Computed properties of SnGe7Se5TeS2 (Pm)

SnGe7Se5TeS2 was built from SnGe7Se5Te3 (Pm; itself made from GeSe by substitution) by replacing 66.7% of the Te by S in an ordered pattern.

rev-vdW-DF2: plane-wave DFT (VASP), gave the structure
HSE06@PBE: hybrid DFT (GPAW), at the rev-vdW-DF2 geometry

Computing times, on virtual CPUs of a shared server
Method | k-points | One run
rev-vdW-DF2 (VASP) | 3×6×2 | not given
HSE06@PBE (GPAW) | 2×3×1 | 95 s on 2 CPUs
One run is the wall time to compute the 16-atom cell from scratch, at fixed geometry with those k-points, plus any analysis of its bands, orbitals and charges, which differs between methods.

The HSE06@PBE k-mesh misses a band edge, which was reached by a step of 0.21 eV along the rev-vdW-DF2 bands. Spin-orbit coupling is left out of the properties listed below, though the crystal holds Te. The formation energy's elemental references include the S8 molecule. In rev-vdW-DF2, the valence edge lies off the points of symmetry and was only roughly located, which at times puts the hole mass 10% or more off.

The crystal is monoclinic (Pm). Its primitive cell in fractional coordinates:
a, b, c = 8.777, 3.92, 11.912 Å; α, β, γ = 90°, 111.05°, 90°
Ge 0.0189 0 0.1322
Ge 0.9636 0.5 0.8754
Ge 0.8879 0.5 0.38
Ge 0.1336 0 0.6128
Ge 0.4771 0.5 0.8575
Ge 0.3896 0.5 0.3729
Ge 0.6163 0 0.6178
Se 0.8313 0.5 0.1514
Se 0.685 0 0.366
Se 0.6683 0 0.8485
Se 0.8244 0.5 0.6465
Se 0.1847 0 0.3606
Sn 0.4993 0 0.1172
Te 0.1777 0 0.8609
S 0.325 0.5 0.6429
S 0.3172 0.5 0.1573

Sn has 2 S at 2.68 and 1 Se at 2.82 Å.

Property | rev-vdW-DF2 | HSE06@PBE
Band gap (eV) | 0.63 | 1.12
Formation energy (eV/atom) | −0.279 | n/a
Volume per atom (Å³) | 23.91 | n/a
Harmonic-mean electron mass (m_e) | 0.242 | n/a
Harmonic-mean hole mass (m_e) | 0.48 | n/a

In rev-vdW-DF2 the gap is indirect; the conduction edge is mainly Ge p.